Relaxed structures: Hf3Ti2N5

The amount of C in Hf3Ti2N5 was varied, by putting it in place of one N atom (site 2 of 3) in cells of 30 and 10 atoms. In each cell the atoms and the lattice relaxed.

C substituting for N (site 2 of 3) in Hf3Ti2N5 (R-3m), 6.67% C, relaxed in PBE (VASP):
{"group": "C2/m", "cell": {"a": 5.46, "b": 9.464, "c": 12.851, "beta": 98.11}, "sites": [["C", "2d", 0, 0.5, 0.5], ["Hf", "2a", 0, 0, 0], ["Hf", "4g", 0, 0.3332, 0], ["Hf", "4i", 0.2048, 0, 0.6059], ["Hf", "8j", 0.2005, 0.3348, 0.6058], ["N", "4h", 0, 0.1666, 0.5], ["N", "4i", 0.0982, 0, 0.2925], ["N", "4i", 0.2007, 0.5, 0.1012], ["N", "8j", 0.0973, 0.3336, 0.2926], ["N", "8j", 0.2001, 0.1669, 0.1012], ["Ti", "4i", 0.1008, 0.5, 0.8028], ["Ti", "8j", 0.1003, 0.1666, 0.8013]]}

C substituting for N (site 2 of 3) in Hf3Ti2N5 (R-3m), 20% C, relaxed in PBE (VASP):
10
Lattice="-1.5826 2.7411 0 1.5826 2.7411 0 -1.5826 -0.9137 -12.7581" pbc="T T T"
N -1.583 2.741 -11.469
Ti -1.583 0.914 -10.249
N 0 1.827 -9.054
Hf -1.583 2.741 -7.716
C -1.583 0.914 -6.379
Hf 0 1.827 -5.042
N -1.583 2.741 -3.704
Ti 0 3.655 -2.509
N 0 1.827 -1.289
Hf 0 0 0
